Crystal record: Cd2ScN (R-3m)

This crystal was derived from Mg2InN (R-3m) by replacing In by Sc, then replacing Mg by Cd.

Method
We optimised the atoms and lattice with plane-wave r2SCAN in our DFT code, keeping the symmetry. We then ran RPA@r2SCAN (VASP) on the result. For comparison we relaxed it with the hybrid HSE06 (our DFT code) and PBEsol (our DFT code).

Computing times, on virtual CPUs of a shared AMD EPYC server
Method | k-points | One run
r2SCAN (our DFT code) | 12×12×12 | 64 s on 1 CPU
r2SCAN (VASP) | 12×12×12 | not given
PBEsol (our DFT code) | 12×12×12 | 55 s on 1 CPU
OFR2 (VASP) | 12×12×12 | not given
r2SCAN+D3(BJ) (our DFT code) | 12×12×12 | 54 s on 1 CPU
HISS+SOC (our DFT code) | 7×7×7 | 90 s on 8 CPUs
HSE06 (our DFT code) | 11×11×11 | 1.7 min on 8 CPUs
RPA@r2SCAN (VASP) | n/a | not given
One run is the wall time to compute the 4-atom cell from scratch, at fixed geometry with those k-points, plus any analysis of its bands, orbitals and charges, which differs between methods. The RPA's time for a cell covers about twenty starts of its program, on the primitive cell and several k-meshes, which count as one run.

The RPA's numerical error is about 5 meV per atom in a crystal with a clear gap and 15 in one without, or at times three times that, so it doesn't resolve smaller differences. HSE06 tends to make a metal's bands too wide and its moments too large, so a GGA is often nearer to measurement. The density of states is a broadened average over interpolated bands, and can be 20% or more from the value at the Fermi level itself.

Structure
data_Cd2ScN
_symmetry_space_group_name_H-M 'R-3m'
_symmetry_Int_Tables_number 166
_cell_length_a 3.471
_cell_length_b 3.471
_cell_length_c 21.314
_cell_angle_alpha 90
_cell_angle_beta 90
_cell_angle_gamma 120
loop_
_atom_site_label
_atom_site_fract_x
_atom_site_fract_y
_atom_site_fract_z
N1 0 0 0.5
Cd1 0 0 0.2244
Sc1 0 0 0

Stability
At 0 K, the machine-learned potential PET-MAD-S 1.6 finds a vibration that is very soft or unstable. In r2SCAN it is unstable against its elements.

Properties
Formation energy (eV/atom): r2SCAN gives 0.308, HSE06 gives 0.424, PBEsol gives 0.347, RPA@r2SCAN gives 0.337
Volume per atom (Å³): r2SCAN gives 18.54, HSE06 gives 18.68, PBEsol gives 18.03
Density of states within 0.4 eV of E_F (states/eV per atom): r2SCAN gives 0.55, HSE06 gives 0.31, PBEsol gives 0.67

It has no band gap in r2SCAN, and the states at the Fermi level are mainly Sc d and N p. It has none in HSE06 either.